Relaxed structures: MgCdS2

Hydrostatic pressure was applied to MgCdS2. The atoms and the lattice relaxed at each pressure.

MgCdS2 (R-3m), relaxed in PBE+D3(BJ) (GPAW):
{"group": "R-3m", "cell": {"a": 3.744, "c": 18.333}, "sites": [["Cd", "3a", 0, 0, 0], ["Mg", "3b", 0, 0, 0.5], ["S", "6c", 0, 0, 0.2455]]}

MgCdS2 (R-3m), relaxed in r2SCAN+D3(BJ) (VASP):
{"group": "R-3m", "cell": {"a": 3.749, "c": 18.39}, "sites": [["Cd", "3a", 0, 0, 0], ["Mg", "3b", 0, 0, 0.5], ["S", "6c", 0, 0, 0.2454]]}

MgCdS2 (R-3m), at 4 GPa, relaxed in r2SCAN (VASP):
{"group": "R-3m", "cell": {"a": 3.716, "c": 18.232}, "sites": [["Cd", "3a", 0, 0, 0], ["Mg", "3b", 0, 0, 0.5], ["S", "6c", 0, 0, 0.2452]]}

MgCdS2 (R-3m), at 4 GPa, relaxed in PBE (Quantum ESPRESSO):
{"group": "R-3m", "cell": {"a": 3.739, "c": 18.317}, "sites": [["Cd", "3a", 0, 0, 0], ["Mg", "3b", 0, 0, 0.5], ["S", "6c", 0, 0, 0.2453]]}

MgCdS2 (R-3m), at 4 GPa, relaxed in PBE+D3(BJ) (GPAW):
{"group": "R-3m", "cell": {"a": 3.688, "c": 18.062}, "sites": [["Cd", "3a", 0, 0, 0], ["Mg", "3b", 0, 0, 0.5], ["S", "6c", 0, 0, 0.2453]]}

MgCdS2 (R-3m), at 4 GPa, relaxed in r2SCAN+D3(BJ) (VASP):
{"group": "R-3m", "cell": {"a": 3.695, "c": 18.132}, "sites": [["Cd", "3a", 0, 0, 0], ["Mg", "3b", 0, 0, 0.5], ["S", "6c", 0, 0, 0.2451]]}

MgCdS2 (R-3m), at 8 GPa, relaxed in r2SCAN (VASP):
{"group": "R-3m", "cell": {"a": 3.669, "c": 18.009}, "sites": [["Cd", "3a", 0, 0, 0], ["Mg", "3b", 0, 0, 0.5], ["S", "6c", 0, 0, 0.245]]}

MgCdS2 (R-3m), at 8 GPa, relaxed in PBE (Quantum ESPRESSO):
{"group": "R-3m", "cell": {"a": 3.688, "c": 18.07}, "sites": [["Cd", "3a", 0, 0, 0], ["Mg", "3b", 0, 0, 0.5], ["S", "6c", 0, 0, 0.245]]}

MgCdS2 (R-3m), at 8 GPa, relaxed in PBE+D3(BJ) (GPAW):
{"group": "R-3m", "cell": {"a": 3.642, "c": 17.837}, "sites": [["Cd", "3a", 0, 0, 0], ["Mg", "3b", 0, 0, 0.5], ["S", "6c", 0, 0, 0.2451]]}

MgCdS2 (R-3m), at 8 GPa, relaxed in r2SCAN+D3(BJ) (VASP):
{"group": "R-3m", "cell": {"a": 3.651, "c": 17.917}, "sites": [["Cd", "3a", 0, 0, 0], ["Mg", "3b", 0, 0, 0.5], ["S", "6c", 0, 0, 0.2449]]}

MgCdS2 (R-3m), at 12 GPa, relaxed in r2SCAN (VASP):
{"group": "R-3m", "cell": {"a": 3.63, "c": 17.816}, "sites": [["Cd", "3a", 0, 0, 0], ["Mg", "3b", 0, 0, 0.5], ["S", "6c", 0, 0, 0.2448]]}

MgCdS2 (R-3m), at 12 GPa, relaxed in PBE (Quantum ESPRESSO):
{"group": "R-3m", "cell": {"a": 3.645, "c": 17.861}, "sites": [["Cd", "3a", 0, 0, 0], ["Mg", "3b", 0, 0, 0.5], ["S", "6c", 0, 0, 0.2448]]}

MgCdS2 (R-3m), at 12 GPa, relaxed in PBE+D3(BJ) (GPAW):
{"group": "R-3m", "cell": {"a": 3.603, "c": 17.644}, "sites": [["Cd", "3a", 0, 0, 0], ["Mg", "3b", 0, 0, 0.5], ["S", "6c", 0, 0, 0.2449]]}

MgCdS2 (R-3m), at 12 GPa, relaxed in r2SCAN+D3(BJ) (VASP):
{"group": "R-3m", "cell": {"a": 3.612, "c": 17.733}, "sites": [["Cd", "3a", 0, 0, 0], ["Mg", "3b", 0, 0, 0.5], ["S", "6c", 0, 0, 0.2447]]}
